Orthorhombic Eu3Fe2Sn3 from first principles

The starting structure is that of Er3Fe2Si3 (Cmcm), with Er replaced by Eu, and Si replaced by Sn.

Method
VASP relaxed the atoms and the lattice in PBE+U, with PBE PAW potentials (Fe_pv, Sn_d, Eu), a 520 eV cutoff, Gaussian smearing of 0.1 eV, U = 6 eV on Eu f and 6×6×2 k-points along the computed cell's own vectors. The spins are collinear and spin–orbit coupling is left out, so no moment has an orbital part. An atom's moment is the part within a sphere round it, so the atoms' moments needn't add up to the cell's. In a test, such moments on V to Ni lay typically 0.2 to 0.4 μB from measured ordered moments. In a test, a search of spin orders like the one below ended with antiparallel spins for three in four known antiferromagnets, and with parallel ones for seven in eight ferromagnets.

Computing times, on virtual CPUs of a shared server
Method | k-points | Work | Runs | Total CPU time
PBE+U (VASP) | 6×6×2 | 1 cell of 16 atoms, relaxed | 5 | 78 h
A total includes any relaxation, mostly from another method's geometry, and further runs for band edges, spin states, other properties or references, whose cells and meshes can differ.

The PBE+U formation energy is against the pure elements, each relaxed by the same method, and has no fitted corrections. In a test on known compounds, such values lay typically 0.05 eV per atom from measured enthalpies, and over 0.18 in one case of ten. It doesn't show whether the crystal is stable against other compounds.

Results
Net spin moment of the 16-atom cell: PBE+U gives 31.74 μB
Formation energy: PBE+U gives −0.260 eV/atom
Volume: PBE+U gives 26.82 Å³ per atom

In PBE+U the state given has antiparallel spins that don't cancel, and no gap or one of under 0.1 eV. Its spins started with sizes of 3 μB on Fe and 7 μB on Eu. The crystal was first relaxed from a start with the spin of Eu opposed to those of the 3d metals, and two other patterns of signs were then tried at that geometry. The first state is the one given. The nearest other had parallel spins, with a net moment of 53.43 μB for this cell, and lay 6 meV per atom of Eu or Fe above it. So small a difference leaves the true order open. The relaxation kept the symmetry of the atoms and their starting spins. Any distortions of under 0.02 Å were then averaged out.

Structure
The crystal is orthorhombic, Cmcm (No. 63), with a = 4.709 Å, b = 11.633 Å, c = 15.670 Å. These and the sites are of the conventional cell, and the computed one has 16 atoms.

Element | Site | Position | Spin moment in PBE+U (μB)
Fe | 8f | 0, 0.7134, 0.0965 | −2.67
Sn | 4c | 0, 0.1770, 3/4 | −0.02
Sn | 8f | 0, 0.1322, 0.0399 | 0.04
Eu | 4c | 0, 0.1235, 1/4 | 6.73
Eu | 8f | 0, 0.4191, 0.1087 | 6.73